Relaxed structures: HfTiCl8

A uniaxial stress strained HfTiCl8 along [001]. Positive strain is tensile. Indices refer to the conventional cell of the ordered crystal (P2). The atoms and the rest of the lattice relaxed, so that the only stress is the imposed one.

HfTiCl8 (P2), -1.5% uniaxial strain along [001], relaxed in PBE+D3(BJ):
{"group": "P2", "cell": {"a": 6.051, "b": 7.376, "c": 6.139, "beta": 106.76}, "sites": [["Cl", "2e", 0.2239, 0.8643, 0.7604], ["Cl", "2e", 0.247, 0.3884, 0.7261], ["Cl", "2e", 0.2657, 0.6018, 0.2698], ["Cl", "2e", 0.2827, 0.1469, 0.2578], ["Hf", "1b", 0, 0.6611, 0.5], ["Ti", "1d", 0.5, 0.3361, 0.5]]}

HfTiCl8 (P2), +1.5% uniaxial strain along [001], relaxed in PBE+D3(BJ):
{"group": "P2", "cell": {"a": 6.071, "b": 7.313, "c": 6.326, "beta": 108.93}, "sites": [["Cl", "2e", 0.2314, 0.8656, 0.7586], ["Cl", "2e", 0.2559, 0.3873, 0.7222], ["Cl", "2e", 0.2569, 0.6032, 0.2741], ["Cl", "2e", 0.2752, 0.1453, 0.2601], ["Hf", "1b", 0, 0.6614, 0.5], ["Ti", "1d", 0.5, 0.3358, 0.5]]}

HfTiCl8 (P2), +3% uniaxial strain along [001], relaxed in PBE+D3(BJ):
{"group": "P2", "cell": {"a": 6.08, "b": 7.288, "c": 6.42, "beta": 109.8}, "sites": [["Cl", "2e", 0.2344, 0.8661, 0.7574], ["Cl", "2e", 0.2535, 0.6037, 0.2763], ["Cl", "2e", 0.2594, 0.3869, 0.72], ["Cl", "2e", 0.2722, 0.1447, 0.2614], ["Hf", "1b", 0, 0.6615, 0.5], ["Ti", "1d", 0.5, 0.3356, 0.5]]}

HfTiCl8 (P2), +3% uniaxial strain along [001], other dimensions held, relaxed in PBE+D3(BJ):
{"group": "P2", "cell": {"a": 6.079, "b": 7.342, "c": 6.42, "beta": 108.42}, "sites": [["Cl", "2e", 0.2284, 0.864, 0.7552], ["Cl", "2e", 0.254, 0.388, 0.7184], ["Cl", "2e", 0.2587, 0.6027, 0.2777], ["Cl", "2e", 0.2783, 0.1466, 0.2636], ["Hf", "1b", 0, 0.661, 0.5], ["Ti", "1d", 0.5, 0.3363, 0.5]]}
